Relaxed structures: MgZrNi2

The Mg and Zr atoms of MgZrNi2 were arranged in different patterns on the sites that they share. All patterns used one cell of 16 atoms with 8 of these sites, and the atoms and the lattice relaxed.

MgZrNi2 (Fm-3m), relaxed in r2SCAN (VASP):
{"group": "Fm-3m", "cell": {"a": 6.208}, "sites": [["Mg", "4a", 0, 0, 0], ["Ni", "8c", 0.25, 0.25, 0.25], ["Zr", "4b", 0, 0, 0.5]]}

MgZrNi2 (Fm-3m), relaxed in PBEsol (VASP):
{"group": "Fm-3m", "cell": {"a": 6.178}, "sites": [["Mg", "4a", 0, 0, 0], ["Ni", "8c", 0.25, 0.25, 0.25], ["Zr", "4b", 0, 0, 0.5]]}

MgZrNi2 (P4/mmm), P4/mmm order with 67% unlike pairs, relaxed in r2SCAN (VASP):
{"group": "P4/mmm", "cell": {"a": 4.453, "c": 3.034}, "sites": [["Mg", "1a", 0, 0, 0], ["Ni", "2e", 0, 0.5, 0.5], ["Zr", "1c", 0.5, 0.5, 0]]}

MgZrNi2 (P4/mmm), P4/mmm order with 67% unlike pairs, relaxed in PBEsol (VASP):
{"group": "P4/mmm", "cell": {"a": 4.446, "c": 2.997}, "sites": [["Mg", "1a", 0, 0, 0], ["Ni", "2e", 0, 0.5, 0.5], ["Zr", "1c", 0.5, 0.5, 0]]}

MgZrNi2 (P42/mmc), relaxed in PBEsol (VASP):
{"group": "P4_2/mmc", "cell": {"a": 6.191, "c": 6.287}, "sites": [["Mg", "2a", 0, 0, 0], ["Mg", "2c", 0, 0.5, 0], ["Ni", "8n", 0.257, 0.257, 0.25], ["Zr", "2b", 0.5, 0.5, 0], ["Zr", "2d", 0, 0.5, 0.5]]}

MgZrNi2 (P4/mmm), P4/mmm order with 33% unlike pairs, relaxed in r2SCAN (VASP):
{"group": "P4/mmm", "cell": {"a": 3.157, "c": 6.205}, "sites": [["Mg", "1a", 0, 0, 0], ["Ni", "2h", 0.5, 0.5, 0.2618], ["Zr", "1b", 0, 0, 0.5]]}

MgZrNi2 (P4/mmm), P4/mmm order with 33% unlike pairs, relaxed in PBEsol (VASP):
{"group": "P4/mmm", "cell": {"a": 3.144, "c": 6.178}, "sites": [["Mg", "1a", 0, 0, 0], ["Ni", "2h", 0.5, 0.5, 0.2647], ["Zr", "1b", 0, 0, 0.5]]}
